Relaxed structures: MnFe3

In MnFe3, every Fe atom was replaced by Ni or Ru. Each began in the structure of MnFe3, and the atoms and the lattice relaxed within its symmetry.

MnNi3 (Pmmn), spin-polarized, relaxed in PBEsol (VASP):
{"group": "Pmmn", "origin": 2, "cell": {"a": 4.026, "b": 4.959, "c": 4.315}, "sites": [["Mn", "2a", 0.25, 0.25, 0.165], ["Ni", "2b", 0.25, 0.75, 0.1742], ["Ni", "4e", 0.25, 0.0025, 0.666]]}

MnRu3 (Pmmn), held on the lattice of MnFe3, relaxed in PBEsol (VASP):
{"group": "Pmmn", "origin": 2, "cell": {"a": 3.854, "b": 4.876, "c": 4.216}, "sites": [["Mn", "2a", 0.25, 0.25, 0.1673], ["Ru", "2b", 0.25, 0.75, 0.1578], ["Ru", "4e", 0.25, 0.5008, 0.6701]]}
